Trigonal FeSnN2 from first principles

FeSnN2 was modelled from MnSnN2 (P3m1; itself made from GaN by substitution) by replacing Mn by Fe.

Method
VASP relaxed the cell in rev-vdW-DF2, with PBE PAW potentials (N, Fe, Sn_d), a 520 eV cutoff, Gaussian smearing of 0.1 eV.

Computing times, on virtual CPUs of a shared server
Method | k-points | One run
rev-vdW-DF2 (VASP) | 15×15×6 | 2.1 min on 1 CPU
r2SCAN (VASP) | 15×15×6 | 6.8 min on 1 CPU
One run is the wall time to compute the 4-atom cell from scratch, at fixed geometry with those k-points, plus any analysis of its bands, orbitals and charges, which differs between methods.

The properties listed below are for a state with no moment on Fe.

Properties
Formation energy (eV/atom): rev-vdW-DF2 gives 0.233
Volume per atom (Å³): rev-vdW-DF2 gives 13.14

It has no band gap in rev-vdW-DF2. Local-orbital LDA in the program SIESTA disagrees on the formation energy, giving −0.082 eV/atom.

Stability
In rev-vdW-DF2 it is unstable against its elements.

Structure
The crystal is trigonal (P3m1). Its primitive cell in extended XYZ format, in Å:
4
Lattice="3.1261 0 0 -1.563 2.7073 0 0 0 6.2108" pbc="T T T"
N 0 0 5.007
N 1.563 0.902 2.723
Fe 0 0 3.176
Sn 1.563 0.902 6.174

Fe has 4 N at 1.83 to 1.86 Å; Sn has 3 N at 2.15 Å.